Relaxed structures: ZnIn2Te4

In ZnIn2Te4, a fraction x of the In atoms was replaced by Ga. Every composition used one cell of 14 atoms with 4 of these sites, and the atoms and the lattice relaxed.

ZnIn2Te4 (C2), relaxed in PBEsol (VASP):
{"group": "C2", "cell": {"a": 8.635, "b": 12.293, "c": 6.11, "beta": 134.96}, "sites": [["In", "2a", 0, 0.5, 0], ["In", "2b", 0, 0.2501, 0.5], ["Te", "4c", 0.2082, 0.8662, 0.4772], ["Te", "4c", 0.2316, 0.6339, 0.9402], ["Zn", "2a", 0, 0.9999, 0]]}

ZnInGaTe4 (C2), relaxed in PBEsol (VASP):
{"group": "C2", "cell": {"a": 8.461, "b": 12.142, "c": 5.986, "beta": 134.95}, "sites": [["Ga", "2a", 0, 0.5001, 0], ["In", "2b", 0, 0.2499, 0.5], ["Te", "4c", 0.2163, 0.6293, 0.4976], ["Te", "4c", 0.2192, 0.8707, 0.9359], ["Zn", "2a", 0, 0.0001, 0]]}

ZnGa2Te4 (C2), relaxed in PBEsol (VASP):
{"group": "C2", "cell": {"a": 8.388, "b": 11.765, "c": 5.936, "beta": 134.95}, "sites": [["Ga", "2a", 0, 0.5001, 0], ["Ga", "2b", 0, 0.25, 0.5], ["Te", "4c", 0.229, 0.635, 0.4986], ["Te", "4c", 0.2309, 0.865, 0.9604], ["Zn", "2a", 0, 0.0001, 0]]}

ZnGa2Te4 (C2), relaxed in r2SCAN (VASP):
{"group": "C2", "cell": {"a": 8.513, "b": 11.894, "c": 6.021, "beta": 134.97}, "sites": [["Ga", "2a", 0, 0.5002, 0], ["Ga", "2b", 0, 0.25, 0.5], ["Te", "4c", 0.2349, 0.6326, 0.497], ["Te", "4c", 0.2384, 0.8674, 0.9733], ["Zn", "2a", 0, 0.9997, 0]]}
